Relaxed structures: CdZnO2

A uniaxial stress strained CdZnO2 along [0001]. Positive strain is tensile. Indices refer to the conventional cell of the ordered crystal (P3m1). The atoms and the rest of the lattice relaxed, so that the only stress is the imposed one.

CdZnO2 (P3m1), relaxed in PBEsol (VASP):
{"group": "P3m1", "cell": {"a": 3.384, "c": 11.253}, "sites": [["Cd", "1a", 0, 0, 0.232], ["Cd", "1c", "2/3", "1/3", 0.5077], ["O", "1a", 0, 0, 0.0362], ["O", "1a", 0, 0, 0.5893], ["O", "1c", "2/3", "1/3", 0.3145], ["O", "1c", "2/3", "1/3", 0.8118], ["Zn", "1a", 0, 0, 0.7619], ["Zn", "1c", "2/3", "1/3", 0.986]]}

CdZnO2 (P3m1), relaxed in WC (SIESTA):
{"group": "P3m1", "cell": {"a": 3.4, "c": 11.182}, "sites": [["Cd", "1a", 0, 0, 0.2329], ["Cd", "1c", "2/3", "1/3", 0.5088], ["O", "1a", 0, 0, 0.0357], ["O", "1a", 0, 0, 0.588], ["O", "1c", "2/3", "1/3", 0.3138], ["O", "1c", "2/3", "1/3", 0.8109], ["Zn", "1a", 0, 0, 0.7626], ["Zn", "1c", "2/3", "1/3", 0.9865]]}

CdZnO2 (P3m1), -1% uniaxial strain along [0001], relaxed in PBEsol (VASP):
{"group": "P3m1", "cell": {"a": 3.398, "c": 11.142}, "sites": [["Cd", "1a", 0, 0, 0.2327], ["Cd", "1c", "2/3", "1/3", 0.5087], ["O", "1a", 0, 0, 0.0352], ["O", "1a", 0, 0, 0.5886], ["O", "1c", "2/3", "1/3", 0.3137], ["O", "1c", "2/3", "1/3", 0.811], ["Zn", "1a", 0, 0, 0.7628], ["Zn", "1c", "2/3", "1/3", 0.9867]]}

CdZnO2 (P3m1), -2% uniaxial strain along [0001], relaxed in PBEsol (VASP):
{"group": "P3m1", "cell": {"a": 3.413, "c": 11.029}, "sites": [["Cd", "1a", 0, 0, 0.2336], ["Cd", "1c", "2/3", "1/3", 0.5098], ["O", "1a", 0, 0, 0.034], ["O", "1a", 0, 0, 0.5879], ["O", "1c", "2/3", "1/3", 0.3128], ["O", "1c", "2/3", "1/3", 0.81], ["Zn", "1a", 0, 0, 0.7639], ["Zn", "1c", "2/3", "1/3", 0.9873]]}

CdZnO2 (P3m1), -3% uniaxial strain along [0001], relaxed in PBEsol (VASP):
{"group": "P3m1", "cell": {"a": 3.428, "c": 10.916}, "sites": [["Cd", "1a", 0, 0, 0.2344], ["Cd", "1c", "2/3", "1/3", 0.5111], ["O", "1a", 0, 0, 0.0328], ["O", "1a", 0, 0, 0.5871], ["O", "1c", "2/3", "1/3", 0.3119], ["O", "1c", "2/3", "1/3", 0.809], ["Zn", "1a", 0, 0, 0.7649], ["Zn", "1c", "2/3", "1/3", 0.988]]}

CdZnO2 (P3m1), -3% uniaxial strain along [0001], relaxed in WC (SIESTA):
{"group": "P3m1", "cell": {"a": 3.445, "c": 10.847}, "sites": [["Cd", "1a", 0, 0, 0.2355], ["Cd", "1c", "2/3", "1/3", 0.5125], ["O", "1a", 0, 0, 0.032], ["O", "1a", 0, 0, 0.5858], ["O", "1c", "2/3", "1/3", 0.311], ["O", "1c", "2/3", "1/3", 0.808], ["Zn", "1a", 0, 0, 0.7659], ["Zn", "1c", "2/3", "1/3", 0.9886]]}

CdZnO2 (P3m1), -3% uniaxial strain along [0001], other dimensions held, relaxed in PBEsol (VASP):
{"group": "P3m1", "cell": {"a": 3.384, "c": 10.916}, "sites": [["Cd", "1a", 0, 0, 0.2329], ["Cd", "1c", "2/3", "1/3", 0.5098], ["O", "1a", 0, 0, 0.033], ["O", "1a", 0, 0, 0.5884], ["O", "1c", "2/3", "1/3", 0.3127], ["O", "1c", "2/3", "1/3", 0.8098], ["Zn", "1a", 0, 0, 0.7649], ["Zn", "1c", "2/3", "1/3", 0.9878]]}
